Relaxed structures: Cs2Mg2Zn6As3P3

The P and As atoms of Cs2Mg2Zn6As3P3 were arranged in different patterns on the sites that they share. All patterns used one cell of 16 atoms with 6 of these sites, and the atoms and the lattice relaxed.

Cs2Mg2Zn6As3P3 (C2), C2 order with 73% unlike pairs, relaxed in HSE06 (VASP):
{"group": "C2", "cell": {"a": 8.328, "b": 21.261, "c": 5.947, "beta": 134.37}, "sites": [["As", "2a", 0, 0.7536, 0], ["As", "2b", 0, 0.6103, 0.5], ["As", "2b", 0, 0.8919, 0.5], ["Cs", "2a", 0, 0.0006, 0], ["Cs", "2a", 0, 0.5016, 0], ["Mg", "4c", 0.2438, 0.1778, 0.9982], ["P", "2a", 0, 0.2542, 0], ["P", "2b", 0, 0.1156, 0.5], ["P", "2b", 0, 0.3874, 0.5], ["Zn", "4c", 0.2421, 0.3288, 0.4897], ["Zn", "4c", 0.2449, 0.329, 0.9941], ["Zn", "4c", 0.2491, 0.1741, 0.5037]]}

Cs2Mg2Zn6As3P3 (C2), C2 order with 73% unlike pairs, relaxed in PBEsol (VASP):
{"group": "C2", "cell": {"a": 8.221, "b": 20.835, "c": 5.871, "beta": 134.35}, "sites": [["As", "2a", 0, 0.7546, 0], ["As", "2b", 0, 0.6067, 0.5], ["As", "2b", 0, 0.8948, 0.5], ["Cs", "2a", 0, 0.5006, 0], ["Cs", "2a", 0, 0.9998, 0], ["Mg", "4c", 0.2445, 0.1769, 0.9992], ["P", "2a", 0, 0.255, 0], ["P", "2b", 0, 0.1124, 0.5], ["P", "2b", 0, 0.3904, 0.5], ["Zn", "4c", 0.2414, 0.33, 0.4891], ["Zn", "4c", 0.2432, 0.3299, 0.9933], ["Zn", "4c", 0.2482, 0.1733, 0.5025]]}

Cs2Mg2Zn6As3P3 (C2), C2 order with 73% unlike pairs, relaxed in r2SCAN (VASP):
{"group": "C2", "cell": {"a": 8.275, "b": 21.192, "c": 5.913, "beta": 134.32}, "sites": [["As", "2a", 0, 0.7539, 0], ["As", "2b", 0, 0.6102, 0.5], ["As", "2b", 0, 0.8919, 0.5], ["Cs", "2a", 0, 0.0002, 0], ["Cs", "2a", 0, 0.501, 0], ["Mg", "4c", 0.2437, 0.178, 0.9988], ["P", "2a", 0, 0.2546, 0], ["P", "2b", 0, 0.1156, 0.5], ["P", "2b", 0, 0.3874, 0.5], ["Zn", "4c", 0.2413, 0.3289, 0.4876], ["Zn", "4c", 0.2446, 0.3289, 0.9928], ["Zn", "4c", 0.2494, 0.1741, 0.5048]]}

Cs2Mg2Zn6As3P3 (C2), C2 order with 67% unlike pairs, relaxed in HSE06 (VASP):
{"group": "C2", "cell": {"a": 8.328, "b": 21.248, "c": 5.95, "beta": 134.38}, "sites": [["As", "2a", 0, 0.1042, 0], ["As", "2a", 0, 0.8852, 0], ["As", "2b", 0, 0.2423, 0.5], ["Cs", "2b", 0, 0.4942, 0.5], ["Cs", "2b", 0, 0.9953, 0.5], ["Mg", "4c", 0.2462, 0.8181, 0.5031], ["P", "2a", 0, 0.3808, 0], ["P", "2a", 0, 0.6082, 0], ["P", "2b", 0, 0.7417, 0.5], ["Zn", "4c", 0.2417, 0.6671, 0.9895], ["Zn", "4c", 0.2447, 0.3218, 0.9961], ["Zn", "4c", 0.2448, 0.6668, 0.4935]]}

Cs2Mg2Zn6As3P3 (C2), C2 order with 67% unlike pairs, relaxed in PBEsol (VASP):
{"group": "C2", "cell": {"a": 8.222, "b": 20.831, "c": 5.874, "beta": 134.38}, "sites": [["As", "2a", 0, 0.1013, 0], ["As", "2a", 0, 0.8886, 0], ["As", "2b", 0, 0.2413, 0.5], ["Cs", "2b", 0, 0.4952, 0.5], ["Cs", "2b", 0, 0.9961, 0.5], ["Mg", "4c", 0.2462, 0.819, 0.5026], ["P", "2a", 0, 0.3841, 0], ["P", "2a", 0, 0.6052, 0], ["P", "2b", 0, 0.7409, 0.5], ["Zn", "4c", 0.2412, 0.6659, 0.9894], ["Zn", "4c", 0.2428, 0.6659, 0.4926], ["Zn", "4c", 0.245, 0.3226, 0.9973]]}

Cs2Mg2Zn6As3P3 (C2), C2 order with 67% unlike pairs, relaxed in r2SCAN (VASP):
{"group": "C2", "cell": {"a": 8.275, "b": 21.186, "c": 5.916, "beta": 134.33}, "sites": [["As", "2a", 0, 0.1044, 0], ["As", "2a", 0, 0.8852, 0], ["As", "2b", 0, 0.2419, 0.5], ["Cs", "2b", 0, 0.4948, 0.5], ["Cs", "2b", 0, 0.9957, 0.5], ["Mg", "4c", 0.2463, 0.8179, 0.5027], ["P", "2a", 0, 0.3808, 0], ["P", "2a", 0, 0.6082, 0], ["P", "2b", 0, 0.7414, 0.5], ["Zn", "4c", 0.2403, 0.667, 0.9873], ["Zn", "4c", 0.2441, 0.667, 0.4925], ["Zn", "4c", 0.2446, 0.3217, 0.9968]]}

Cs2Mg2Zn6As3P3 (Fmm2), Fmm2 order with 57% unlike pairs, relaxed in PBEsol (VASP):
{"group": "Fmm2", "cell": {"a": 8.212, "b": 8.397, "c": 20.786}, "sites": [["As", "4a", 0, 0, 0.1046], ["As", "4a", 0, 0, 0.3898], ["As", "4a", 0, 0, 0.6048], ["Cs", "8b", 0.25, 0.25, 0.4964], ["Mg", "8c", 0, 0.2492, 0.82], ["P", "4a", 0, 0, 0.8846], ["P", "8b", 0.25, 0.25, 0.244], ["Zn", "8c", 0, 0.2498, 0.1705], ["Zn", "8d", 0.2467, 0, 0.8231], ["Zn", "8d", 0.2499, 0, 0.171]]}

Cs2Mg2Zn6As3P3 (Fmm2), Fmm2 order with 57% unlike pairs, relaxed in r2SCAN (VASP):
{"group": "Fmm2", "cell": {"a": 8.266, "b": 8.461, "c": 21.155}, "sites": [["As", "4a", 0, 0, 0.1157], ["As", "4a", 0, 0, 0.3947], ["As", "4a", 0, 0, 0.8944], ["Cs", "8b", 0.25, 0.25, 0.0061], ["Mg", "8c", 0, 0.2491, 0.6832], ["P", "4a", 0, 0, 0.6206], ["P", "8b", 0.25, 0.25, 0.2576], ["Zn", "8c", 0, 0.2498, 0.3308], ["Zn", "8d", 0.2465, 0, 0.6796], ["Zn", "8d", 0.2498, 0, 0.3304]]}

Cs2Mg2Zn6As3P3 (Fmm2), Fmm2 order with 47% unlike pairs, relaxed in HSE06 (VASP):
{"group": "Fmm2", "cell": {"a": 8.33, "b": 8.491, "c": 21.254}, "sites": [["As", "4a", 0, 0, 0.2433], ["As", "8b", 0.25, 0.25, 0.3871], ["Cs", "4a", 0, 0, 0.4986], ["Cs", "4a", 0, 0, 0.9997], ["Mg", "8d", 0.2443, 0, 0.8192], ["P", "4a", 0, 0, 0.7426], ["P", "8b", 0.25, 0.25, 0.11], ["Zn", "8c", 0, 0.2448, 0.6679], ["Zn", "8c", 0, 0.2477, 0.3228], ["Zn", "8d", 0.248, 0, 0.6678]]}

Cs2Mg2Zn6As3P3 (Fmm2), Fmm2 order with 47% unlike pairs, relaxed in PBEsol (VASP):
{"group": "Fmm2", "cell": {"a": 8.222, "b": 8.378, "c": 20.838}, "sites": [["As", "4a", 0, 0, 0.2462], ["As", "8b", 0.25, 0.25, 0.3945], ["Cs", "4a", 0, 0, 0.0046], ["Cs", "4a", 0, 0, 0.5037], ["Mg", "8d", 0.2448, 0, 0.8239], ["P", "4a", 0, 0, 0.7456], ["P", "8b", 0.25, 0.25, 0.1112], ["Zn", "8c", 0, 0.2449, 0.6705], ["Zn", "8c", 0, 0.2488, 0.3274], ["Zn", "8d", 0.2465, 0, 0.6708]]}

Cs2Mg2Zn6As3P3 (Fmm2), Fmm2 order with 47% unlike pairs, relaxed in r2SCAN (VASP):
{"group": "Fmm2", "cell": {"a": 8.276, "b": 8.446, "c": 21.209}, "sites": [["As", "4a", 0, 0, 0.7509], ["As", "8b", 0.25, 0.25, 0.1067], ["Cs", "4a", 0, 0, 0.4947], ["Cs", "4a", 0, 0, 0.9937], ["Mg", "8d", 0.2436, 0, 0.175], ["P", "4a", 0, 0, 0.2519], ["P", "8b", 0.25, 0.25, 0.3837], ["Zn", "8c", 0, 0.2449, 0.3263], ["Zn", "8c", 0, 0.2463, 0.671], ["Zn", "8d", 0.2466, 0, 0.326]]}
